Relaxed structures: RhIn

Superlattices of RhIn and RhAl were built with (111) interfaces. Each has n planes of In and then n of Al, and n was varied. Each stands free: its atoms and lattice relaxed, so the two kinds of layer share one in-plane lattice. The two pure crystals are given unstrained, in the same structure.

RhIn (Pm-3m), relaxed in r2SCAN (VASP):
{"group": "Pm-3m", "cell": {"a": 3.209}, "sites": [["In", "1b", 0.5, 0.5, 0.5], ["Rh", "1a", 0, 0, 0]]}

RhIn (Pm-3m), relaxed in LDA (GPAW):
{"group": "Pm-3m", "cell": {"a": 3.163}, "sites": [["In", "1b", 0.5, 0.5, 0.5], ["Rh", "1a", 0, 0, 0]]}

RhIn (Pm-3m), relaxed in OFR2 (VASP):
{"group": "Pm-3m", "cell": {"a": 3.192}, "sites": [["In", "1b", 0.5, 0.5, 0.5], ["Rh", "1a", 0, 0, 0]]}

RhIn (Pm-3m), relaxed in r2SCAN+rVV10 (VASP):
{"group": "Pm-3m", "cell": {"a": 3.201}, "sites": [["In", "1b", 0.5, 0.5, 0.5], ["Rh", "1a", 0, 0, 0]]}

Rh2AlIn (Fm-3m), 1 + 1 superlattice, relaxed in PBEsol (Quantum ESPRESSO):
{"group": "Fm-3m", "cell": {"a": 6.188}, "sites": [["Al", "4b", 0, 0, 0.5], ["In", "4a", 0, 0, 0], ["Rh", "8c", 0.25, 0.25, 0.25]]}

Rh2AlIn (Fm-3m), 1 + 1 superlattice, relaxed in LDA (GPAW):
{"group": "Fm-3m", "cell": {"a": 6.143}, "sites": [["Al", "4b", 0, 0, 0.5], ["In", "4a", 0, 0, 0], ["Rh", "8c", 0.25, 0.25, 0.25]]}

Rh2AlIn (Fm-3m), 1 + 1 superlattice, relaxed in OFR2 (VASP):
{"group": "Fm-3m", "cell": {"a": 6.185}, "sites": [["Al", "4b", 0, 0, 0.5], ["In", "4a", 0, 0, 0], ["Rh", "8c", 0.25, 0.25, 0.25]]}

Rh2AlIn (Fm-3m), 1 + 1 superlattice, relaxed in r2SCAN+rVV10 (VASP):
{"group": "Fm-3m", "cell": {"a": 6.2}, "sites": [["Al", "4b", 0, 0, 0.5], ["In", "4a", 0, 0, 0], ["Rh", "8c", 0.25, 0.25, 0.25]]}

Rh2AlIn (R-3m), 2 + 2 superlattice, relaxed in PBEsol (Quantum ESPRESSO):
{"group": "R-3m", "cell": {"a": 4.358, "c": 21.589}, "sites": [["Al", "6c", 0, 0, 0.3736], ["In", "6c", 0, 0, 0.1239], ["Rh", "3a", 0, 0, 0], ["Rh", "3b", 0, 0, 0.5], ["Rh", "6c", 0, 0, 0.2572]]}

Rh2AlIn (P-3m1), 3 + 3 superlattice, relaxed in PBEsol (Quantum ESPRESSO):
{"group": "P-3m1", "cell": {"a": 4.366, "c": 10.75}, "sites": [["Al", "1b", 0, 0, 0.5], ["Al", "2d", "1/3", "2/3", 0.6587], ["In", "1a", 0, 0, 0], ["In", "2d", "1/3", "2/3", 0.174], ["Rh", "2c", 0, 0, 0.2689], ["Rh", "2d", "1/3", "2/3", 0.4255], ["Rh", "2d", "1/3", "2/3", 0.9044]]}

Rh2AlIn (R-3m), 4 + 4 superlattice, relaxed in r2SCAN (VASP):
{"group": "R-3m", "cell": {"a": 4.372, "c": 43.355}, "sites": [["Al", "6c", 0, 0, 0.0588], ["Al", "6c", 0, 0, 0.314], ["In", "6c", 0, 0, 0.1888], ["In", "6c", 0, 0, 0.434], ["Rh", "3a", 0, 0, 0], ["Rh", "3b", 0, 0, 0.5], ["Rh", "6c", 0, 0, 0.1203], ["Rh", "6c", 0, 0, 0.2568], ["Rh", "6c", 0, 0, 0.3713]]}

Rh2AlIn (R-3m), 4 + 4 superlattice, relaxed in PBEsol (Quantum ESPRESSO):
{"group": "R-3m", "cell": {"a": 4.358, "c": 43.158}, "sites": [["Al", "6c", 0, 0, 0.059], ["Al", "6c", 0, 0, 0.3139], ["In", "6c", 0, 0, 0.1887], ["In", "6c", 0, 0, 0.4342], ["Rh", "3a", 0, 0, 0], ["Rh", "3b", 0, 0, 0.5], ["Rh", "6c", 0, 0, 0.1205], ["Rh", "6c", 0, 0, 0.2566], ["Rh", "6c", 0, 0, 0.3714]]}

RhAl (Pm-3m), relaxed in r2SCAN (VASP):
{"group": "Pm-3m", "cell": {"a": 2.978}, "sites": [["Al", "1b", 0.5, 0.5, 0.5], ["Rh", "1a", 0, 0, 0]]}

RhAl (Pm-3m), relaxed in OFR2 (VASP):
{"group": "Pm-3m", "cell": {"a": 2.971}, "sites": [["Al", "1b", 0.5, 0.5, 0.5], ["Rh", "1a", 0, 0, 0]]}

RhAl (Pm-3m), relaxed in r2SCAN+rVV10 (VASP):
{"group": "Pm-3m", "cell": {"a": 2.975}, "sites": [["Al", "1b", 0.5, 0.5, 0.5], ["Rh", "1a", 0, 0, 0]]}
